Computed properties of NbMo3O8 (C2/m)

NbMo3O8 was built from NbV3O8 (C2/m; itself made from VO2 by substitution) by replacing V by Mo.

Structure relaxed by PBEsol in the program VASP.

Computing times, on virtual CPUs of a shared server
Method | k-points | One run
PBEsol (VASP) | 7×7×7 | 2.7 min on 4 CPUs
SCAN (VASP) | 7×7×7 | 3.3 min on 6 CPUs
One run is the wall time to compute the 12-atom cell from scratch, at fixed geometry with those k-points, plus any analysis of its bands, orbitals and charges, which differs between methods.

The density of states is a broadened average over interpolated bands, and can be 20% or more from the value at the Fermi level itself. A review of the runs doubts the density of states, as the average over energy may be far from the value at the Fermi level itself, and can even change the other way.

Property | PBEsol
Formation energy (eV/atom) | −2.165
Volume per atom (Å³) | 11.03
Density of states within 0.4 eV of E_F (states/eV per atom) | 0.42

It has no band gap in PBEsol, and the states at the Fermi level are mainly Mo d. The machine-learned potential MACE-MPA-0 has no result, as it relaxes the crystal to another structure.

At 0 K, local-orbital PBEsol in the program SIESTA finds it unstable, with imaginary vibration at the zone centre (down to 379i cm⁻¹).

The crystal is monoclinic (C2/m). Its primitive cell in extended XYZ format, in Å:
12
Lattice="0.0048 -4.9113 -2.741 0.0048 -4.9113 2.741 -4.9145 -0.0163 0" pbc="T T T"
O -3.514 -8.441 0
O -1.408 -6.319 0
O -1.064 -3.844 -1.387
O -3.841 -5.995 1.387
O -3.497 -3.52 0
O -1.391 -1.398 0
O -1.064 -3.844 1.387
O -3.841 -5.995 -1.387
Mo 0 0 0
Mo -2.455 -2.464 -1.371
Mo -2.455 -2.464 1.371
Nb 0.005 -4.911 0